Relaxed structures: NbSi26C27

A second Nb atom was put on Si sites at different distances from the first, in Nb-doped SiC. All runs used one cell of 54 atoms, in which the atoms and the lattice relaxed.

NbSi26C27 (F-43m), spin-polarized, relaxed in r2SCAN:
{"group": "F-43m", "cell": {"a": 13.128}, "sites": [["C", "4d", 0.25, 0.25, 0.75], ["C", "16e", 0.0834, 0.0834, 0.4166], ["C", "16e", 0.0894, 0.0894, 0.0894], ["C", "24g", 0.0835, 0.25, 0.25], ["C", "48h", 0.0834, 0.0834, 0.7499], ["Nb", "4a", 0, 0, 0], ["Si", "16e", 0.1665, 0.1665, 0.3335], ["Si", "16e", 0.1667, 0.1667, 0.6667], ["Si", "24f", 0, 0, 0.3336], ["Si", "48h", 0.0005, 0.1682, 0.8318]]}

NbSi26C27 (F-43m), spin-polarized, relaxed in PBEsol:
{"group": "F-43m", "cell": {"a": 13.124}, "sites": [["C", "4d", 0.25, 0.25, 0.75], ["C", "16e", 0.0834, 0.0834, 0.4166], ["C", "16e", 0.0892, 0.0892, 0.0892], ["C", "24g", 0.0835, 0.25, 0.25], ["C", "48h", 0.0834, 0.0834, 0.7499], ["Nb", "4a", 0, 0, 0], ["Si", "16e", 0.1665, 0.1665, 0.3335], ["Si", "16e", 0.1667, 0.1667, 0.6667], ["Si", "24f", 0, 0, 0.3336], ["Si", "48h", 0.0007, 0.1682, 0.8318]]}

Nb2Si25C27 (Imm2), close pair, relaxed in r2SCAN:
{"group": "Imm2", "cell": {"a": 9.291, "b": 9.359, "c": 13.206}, "sites": [["C", "2a", 0, 0, 0.0689], ["C", "2a", 0, 0, 0.4156], ["C", "2a", 0, 0, 0.7493], ["C", "4c", 0.1616, 0.5, 0.5771], ["C", "4c", 0.1666, 0.5, 0.2496], ["C", "4c", 0.167, 0.5, 0.9153], ["C", "4d", 0, 0.3332, 0.7492], ["C", "4d", 0, 0.3335, 0.4176], ["C", "4d", 0, 0.3335, 0.0822], ["C", "8e", 0.1663, 0.1664, 0.9162], ["C", "8e", 0.1669, 0.1665, 0.5824], ["C", "8e", 0.168, 0.1852, 0.257], ["Nb", "4c", 0.1602, 0, 0.1775], ["Si", "2b", 0, 0.5, 0.3339], ["Si", "2b", 0, 0.5, 0.6656], ["Si", "2b", 0, 0.5, 0.9989], ["Si", "4c", 0.1663, 0, 0.4994], ["Si", "4c", 0.1664, 0, 0.8329], ["Si", "4d", 0, 0.1663, 0.6657], ["Si", "4d", 0, 0.1677, 0.9969], ["Si", "4d", 0, 0.1704, 0.3351], ["Si", "8e", 0.1641, 0.3304, 0.8347], ["Si", "8e", 0.1667, 0.3379, 0.1659], ["Si", "8e", 0.1669, 0.3337, 0.4991]]}

Nb2Si25C27 (Imm2), close pair, relaxed in PBEsol:
{"group": "Imm2", "cell": {"a": 9.286, "b": 9.347, "c": 13.199}, "sites": [["C", "2a", 0, 0, 0.0702], ["C", "2a", 0, 0, 0.4158], ["C", "2a", 0, 0, 0.7496], ["C", "4c", 0.1601, 0.5, 0.5772], ["C", "4c", 0.1667, 0.5, 0.2499], ["C", "4c", 0.167, 0.5, 0.9156], ["C", "4d", 0, 0.3331, 0.7495], ["C", "4d", 0, 0.3336, 0.4175], ["C", "4d", 0, 0.334, 0.0823], ["C", "8e", 0.1665, 0.1665, 0.9164], ["C", "8e", 0.1668, 0.1664, 0.5826], ["C", "8e", 0.1673, 0.1835, 0.2563], ["Nb", "4c", 0.1635, 0, 0.174], ["Si", "2b", 0, 0.5, 0.3337], ["Si", "2b", 0, 0.5, 0.6669], ["Si", "2b", 0, 0.5, 0.9991], ["Si", "4c", 0.1663, 0, 0.4997], ["Si", "4c", 0.1664, 0, 0.8331], ["Si", "4d", 0, 0.1662, 0.6661], ["Si", "4d", 0, 0.1694, 0.9971], ["Si", "4d", 0, 0.1697, 0.3353], ["Si", "8e", 0.1645, 0.3312, 0.8346], ["Si", "8e", 0.1665, 0.3376, 0.1659], ["Si", "8e", 0.1667, 0.3326, 0.4992]]}

Nb2Si25C27 (I-4m2), middle pair, spin-polarized, relaxed in r2SCAN:
{"group": "I-4m2", "cell": {"a": 9.322, "c": 13.205}, "sites": [["C", "2c", 0, 0.5, 0.25], ["C", "4f", 0, 0.5, 0.5834], ["C", "8h", 0.1667, 0.3333, 0.75], ["C", "8i", 0, 0.1669, 0.9169], ["C", "8i", 0, 0.1785, 0.5771], ["C", "8i", 0, 0.1795, 0.2434], ["C", "16j", 0.1665, 0.3334, 0.4168], ["Nb", "4e", 0, 0, 0.3324], ["Si", "2a", 0, 0, 0], ["Si", "8g", 0.1693, 0.1693, 0.5], ["Si", "8i", 0, 0.3331, 0.9999], ["Si", "8i", 0, 0.3356, 0.6671], ["Si", "8i", 0, 0.3359, 0.3334], ["Si", "16j", 0.1677, 0.1683, 0.8349]]}

Nb2Si25C27 (I-4m2), middle pair, spin-polarized, relaxed in PBEsol:
{"group": "I-4m2", "cell": {"a": 9.315, "c": 13.197}, "sites": [["C", "2c", 0, 0.5, 0.25], ["C", "4f", 0, 0.5, 0.5834], ["C", "8h", 0.1667, 0.3333, 0.75], ["C", "8i", 0, 0.1669, 0.9169], ["C", "8i", 0, 0.1781, 0.5774], ["C", "8i", 0, 0.1789, 0.2436], ["C", "16j", 0.1665, 0.3335, 0.4167], ["Nb", "4e", 0, 0, 0.3326], ["Si", "2a", 0, 0, 0], ["Si", "8g", 0.1693, 0.1693, 0.5], ["Si", "8i", 0, 0.3331, 0], ["Si", "8i", 0, 0.3356, 0.6673], ["Si", "8i", 0, 0.3357, 0.3336], ["Si", "16j", 0.1674, 0.1685, 0.8348]]}

Nb2Si25C27 (R3m), far pair, spin-polarized, relaxed in r2SCAN:
{"group": "R3m", "cell": {"a": 9.328, "c": 22.855}, "sites": [["C", "3a", 0, 0, 0.0895], ["C", "3a", 0, 0, 0.4167], ["C", "3a", 0, 0, 0.7564], ["C", "9b", 0.0941, 0.5471, 0.3035], ["C", "9b", 0.0947, 0.5473, 0.6366], ["C", "9b", 0.111, 0.222, 0.3055], ["C", "9b", 0.2221, 0.111, 0.1945], ["C", "9b", 0.2221, 0.4443, 0.1944], ["C", "9b", 0.2222, 0.1111, 0.8611], ["C", "18c", 0, 0.3332, 0.4167], ["Nb", "3a", 0, 0, 0.0001], ["Nb", "3a", 0, 0, 0.6666], ["Si", "3a", 0, 0, 0.3334], ["Si", "9b", 0.1091, 0.5546, 0.5544], ["Si", "9b", 0.1097, 0.5549, 0.2212], ["Si", "9b", 0.111, 0.5555, 0.8888], ["Si", "9b", 0.2211, 0.4422, 0.7787], ["Si", "9b", 0.2212, 0.4424, 0.4453], ["Si", "9b", 0.2222, 0.1111, 0.4446], ["Si", "18c", 0.0004, 0.3308, 0.3335]]}

Nb2Si25C27 (R3m), far pair, spin-polarized, relaxed in PBEsol:
{"group": "R3m", "cell": {"a": 9.321, "c": 22.832}, "sites": [["C", "3a", 0, 0, 0.0891], ["C", "3a", 0, 0, 0.4167], ["C", "3a", 0, 0, 0.756], ["C", "9b", 0.095, 0.5475, 0.3036], ["C", "9b", 0.0952, 0.5476, 0.6368], ["C", "9b", 0.1109, 0.2219, 0.3055], ["C", "9b", 0.222, 0.111, 0.1945], ["C", "9b", 0.2221, 0.4442, 0.1944], ["C", "9b", 0.2222, 0.1111, 0.8611], ["C", "18c", 0, 0.3332, 0.4168], ["Nb", "3a", 0, 0, 0.6665], ["Nb", "3a", 0, 0, 0], ["Si", "3a", 0, 0, 0.3334], ["Si", "9b", 0.1094, 0.5547, 0.5544], ["Si", "9b", 0.1102, 0.5551, 0.2211], ["Si", "9b", 0.111, 0.5555, 0.8888], ["Si", "9b", 0.221, 0.442, 0.7786], ["Si", "9b", 0.2211, 0.4421, 0.4452], ["Si", "9b", 0.2221, 0.1111, 0.4446], ["Si", "18c", 0.0007, 0.331, 0.3337]]}
